Cd2HgF6 (Immm)

The starting structure is that of CdF2 (Fm-3m), with 1/3 of the Cd replaced by Hg in one ordered arrangement.

Method
We optimised the atoms and lattice with plane-wave LDA in Quantum ESPRESSO, keeping the symmetry. We then ran the hybrid HSE06@PBE (GPAW) on the result. For comparison we relaxed it with the machine-learned potential SevenNet-l3i5.

Computing times, on virtual CPUs of a shared server
Method | k-points | One run
LDA (Quantum ESPRESSO) | 7×7×7 | 2.1 min on 6 CPUs
HSE06@PBE (GPAW) | 4×4×4 | not given
SevenNet-l3i5 | n/a | under 1 s on 1 CPU
One run is the wall time to compute the 9-atom cell from scratch, at fixed geometry with those k-points, plus any analysis of its bands, orbitals and charges, which differs between methods.

Spin-orbit coupling is left out of the properties listed below, though the crystal holds Hg.

Properties
Property | Method and value
Band gap (eV) | LDA gives 1.74, HSE06@PBE gives 4.08
Formation energy (eV/atom) | LDA gives −2.078, SevenNet-l3i5 gives −1.977
Volume per atom (Å³) | LDA gives 12.84, SevenNet-l3i5 gives 14.18
Bulk modulus (GPa) | SevenNet-l3i5 gives 92
Harmonic-mean electron mass (m_e) | LDA gives 0.344
Highest TO phonon at Γ (cm⁻¹) | LDA gives 391, SevenNet-l3i5 gives 350

In LDA the gap is direct; the valence edge is mainly F p and Hg d; the conduction edge is mainly Hg s and Cd s.

Stability
At 0 K, LDA finds no imaginary vibration at the zone centre.

Structure
The crystal is orthorhombic (Immm). Its primitive cell in POSCAR format:
Cd2HgF6
1.0
0 0 -3.789
0 -5.3678 0
-5.681 2.6839 1.8945
F Cd Hg
6 2 1
Direct
0.1698 0.4242 0.3395
0.1698 0.9153 0.3395
0.5 0.741 0
0.5 0.259 0
0.8302 0.0847 0.6605
0.8302 0.5758 0.6605
0.6677 0.6677 0.3353
0.3323 0.3323 0.6647
0 0 0

Cd has 8 F at 2.30 to 2.31 Å; Hg has 8 F at 2.35 to 2.36 Å.